Relaxed structures: GaAl2N3

In GaAl2N3, every Ga atom was replaced by Sc or In. Each began in the structure of GaAl2N3, and the atoms and the lattice relaxed within its symmetry.

GaAl2N3 (I-4m2), relaxed in LDA (ABINIT):
{"group": "I-4m2", "cell": {"a": 3.097, "c": 13.083}, "sites": [["Al", "4e", 0, 0, 0.3316], ["Ga", "2a", 0, 0, 0], ["N", "2d", 0, 0.5, 0.75], ["N", "4f", 0, 0.5, 0.0875]]}

ScAl2N3 (I-4m2), relaxed in LDA (ABINIT):
{"group": "I-4m2", "cell": {"a": 3.167, "c": 13.548}, "sites": [["Al", "4e", 0, 0, 0.3272], ["N", "2d", 0, 0.5, 0.75], ["N", "4f", 0, 0.5, 0.0955], ["Sc", "2a", 0, 0, 0]]}

InAl2N3 (I-4m2), relaxed in LDA (ABINIT):
{"group": "I-4m2", "cell": {"a": 3.201, "c": 13.611}, "sites": [["Al", "4e", 0, 0, 0.3253], ["In", "2a", 0, 0, 0], ["N", "2d", 0, 0.5, 0.75], ["N", "4f", 0, 0.5, 0.101]]}

InAl2N3 (I-4m2), relaxed in PBE (CP2K):
{"group": "I-4m2", "cell": {"a": 3.26, "c": 13.897}, "sites": [["Al", "4e", 0, 0, 0.3248], ["In", "2a", 0, 0, 0], ["N", "2d", 0, 0.5, 0.75], ["N", "4f", 0, 0.5, 0.1022]]}

InAl2N3 (I-4m2), held on the lattice of GaAl2N3, relaxed in PBEsol (VASP):
{"group": "I-4m2", "cell": {"a": 3.127, "c": 13.214}, "sites": [["Al", "4e", 0, 0, 0.3248], ["In", "2a", 0, 0, 0], ["N", "2d", 0, 0.5, 0.75], ["N", "4f", 0, 0.5, 0.1018]]}

InAl2N3 (I-4m2), held on the lattice of GaAl2N3, relaxed in LDA (ABINIT):
{"group": "I-4m2", "cell": {"a": 3.097, "c": 13.083}, "sites": [["Al", "4e", 0, 0, 0.3247], ["In", "2a", 0, 0, 0], ["N", "2d", 0, 0.5, 0.75], ["N", "4f", 0, 0.5, 0.1019]]}
